Relaxed structures: La3YO6

Biaxial strain was applied to La3YO6 in the (0001) plane. Positive strain is tensile. The atoms and the rest of the lattice relaxed, so that the only stress is the imposed one.

La3YO6 (P3m1), relaxed in PBE (Quantum ESPRESSO):
{"group": "P3m1", "cell": {"a": 3.882, "c": 12.231}, "sites": [["La", "1a", 0, 0, 0.8725], ["La", "1c", "2/3", "1/3", 0.1278], ["La", "1c", "2/3", "1/3", 0.6116], ["O", "1a", 0, 0, 0.1889], ["O", "1a", 0, 0, 0.6727], ["O", "1b", "1/3", "2/3", 0.0076], ["O", "1b", "1/3", "2/3", 0.4935], ["O", "1c", "2/3", "1/3", 0.333], ["O", "1c", "2/3", "1/3", 0.8211], ["Y", "1a", 0, 0, 0.3714]]}

La3YO6 (P3m1), relaxed in AM05 (VASP):
{"group": "P3m1", "cell": {"a": 3.846, "c": 11.991}, "sites": [["La", "1a", 0, 0, 0.8731], ["La", "1c", "2/3", "1/3", 0.1275], ["La", "1c", "2/3", "1/3", 0.6114], ["O", "1a", 0, 0, 0.1884], ["O", "1a", 0, 0, 0.6725], ["O", "1b", "1/3", "2/3", 0.0072], ["O", "1b", "1/3", "2/3", 0.4935], ["O", "1c", "2/3", "1/3", 0.3333], ["O", "1c", "2/3", "1/3", 0.8207], ["Y", "1a", 0, 0, 0.3725]]}

La3YO6 (P3m1), -0.5% biaxial strain in the (0001) plane, relaxed in PBE (Quantum ESPRESSO):
{"group": "P3m1", "cell": {"a": 3.862, "c": 12.306}, "sites": [["La", "1a", 0, 0, 0.8727], ["La", "1c", "2/3", "1/3", 0.1278], ["La", "1c", "2/3", "1/3", 0.6116], ["O", "1a", 0, 0, 0.1892], ["O", "1a", 0, 0, 0.6731], ["O", "1b", "1/3", "2/3", 0.0075], ["O", "1b", "1/3", "2/3", 0.4934], ["O", "1c", "2/3", "1/3", 0.3326], ["O", "1c", "2/3", "1/3", 0.8207], ["Y", "1a", 0, 0, 0.3714]]}

La3YO6 (P3m1), +0.5% biaxial strain in the (0001) plane, relaxed in PBE (Quantum ESPRESSO):
{"group": "P3m1", "cell": {"a": 3.901, "c": 12.163}, "sites": [["La", "1a", 0, 0, 0.8724], ["La", "1c", "2/3", "1/3", 0.1278], ["La", "1c", "2/3", "1/3", 0.6115], ["O", "1a", 0, 0, 0.1885], ["O", "1a", 0, 0, 0.6723], ["O", "1b", "1/3", "2/3", 0.0077], ["O", "1b", "1/3", "2/3", 0.4937], ["O", "1c", "2/3", "1/3", 0.3333], ["O", "1c", "2/3", "1/3", 0.8213], ["Y", "1a", 0, 0, 0.3715]]}

La3YO6 (P3m1), +1% biaxial strain in the (0001) plane, relaxed in PBE (Quantum ESPRESSO):
{"group": "P3m1", "cell": {"a": 3.92, "c": 12.091}, "sites": [["La", "1a", 0, 0, 0.8723], ["La", "1c", "2/3", "1/3", 0.1278], ["La", "1c", "2/3", "1/3", 0.6114], ["O", "1a", 0, 0, 0.1882], ["O", "1a", 0, 0, 0.6718], ["O", "1b", "1/3", "2/3", 0.0077], ["O", "1b", "1/3", "2/3", 0.4937], ["O", "1c", "2/3", "1/3", 0.3337], ["O", "1c", "2/3", "1/3", 0.8216], ["Y", "1a", 0, 0, 0.3716]]}

La3YO6 (P3m1), +1% biaxial strain in the (0001) plane, relaxed in AM05 (VASP):
{"group": "P3m1", "cell": {"a": 3.884, "c": 11.844}, "sites": [["La", "1a", 0, 0, 0.8731], ["La", "1c", "2/3", "1/3", 0.1274], ["La", "1c", "2/3", "1/3", 0.6111], ["O", "1a", 0, 0, 0.1876], ["O", "1a", 0, 0, 0.6715], ["O", "1b", "1/3", "2/3", 0.0073], ["O", "1b", "1/3", "2/3", 0.4937], ["O", "1c", "2/3", "1/3", 0.3342], ["O", "1c", "2/3", "1/3", 0.8214], ["Y", "1a", 0, 0, 0.3727]]}

La3YO6 (P3m1), +1% biaxial strain in the (0001) plane, other dimensions held, relaxed in PBE (Quantum ESPRESSO):
{"group": "P3m1", "cell": {"a": 3.92, "c": 12.231}, "sites": [["La", "1a", 0, 0, 0.8718], ["La", "1c", "2/3", "1/3", 0.128], ["La", "1c", "2/3", "1/3", 0.6117], ["O", "1a", 0, 0, 0.1887], ["O", "1a", 0, 0, 0.6724], ["O", "1b", "1/3", "2/3", 0.0081], ["O", "1b", "1/3", "2/3", 0.4941], ["O", "1c", "2/3", "1/3", 0.3331], ["O", "1c", "2/3", "1/3", 0.8215], ["Y", "1a", 0, 0, 0.3708]]}
